Relaxed structures: TiVS2Se2

In a sheet of TiVS2Se2, every Ti atom was replaced by Ge, Zr, Nb or Hf. Each began in the structure of TiVS2Se2, and the atoms and the in-plane lattice relaxed within its symmetry.

A sheet of GeVS2Se2, relaxed in PBEsol (VASP):
6
Lattice="0 3.2404 0 -6.1758 0 0 0 0 16.1642" pbc="T T F"
Se -1.018 1.62 6.52
S -4.265 0 6.753
V 0 0 8.082
Ge -3.088 1.62 8.082
S -1.91 0 9.411
Se -5.158 1.62 9.645

A sheet of ZrVS2Se2, spin-polarized, relaxed in PBEsol (VASP):
6
Lattice="0 3.4629 0 -6.011 0 0 0 0 16.2897" pbc="T T F"
Se -0.885 1.731 6.558
S -4.119 0 6.695
V 0 0 8.145
Zr -3.005 1.731 8.145
S -1.892 0 9.595
Se -5.126 1.731 9.731

A sheet of NbVS2Se2, spin-polarized, relaxed in PBEsol (VASP):
6
Lattice="0 3.299 0 -5.6995 0 0 0 0 16.2633" pbc="T T F"
Se -0.882 1.65 6.498
S -3.864 0 6.642
V 0 0 8.132
Nb -2.85 1.65 8.132
S -1.835 0 9.621
Se -4.818 1.65 9.766

A sheet of GeVS2Se2, held on the lattice of TiVS2Se2, spin-polarized, relaxed in PBEsol (VASP):
6
Lattice="0 3.2871 0 -5.7053 0 0 0 0 16.2053" pbc="T T F"
Se -0.921 1.644 6.517
S -3.892 0 6.714
V 0 0 8.103
Ge -2.853 1.644 8.103
S -1.814 0 9.492
Se -4.784 1.644 9.688
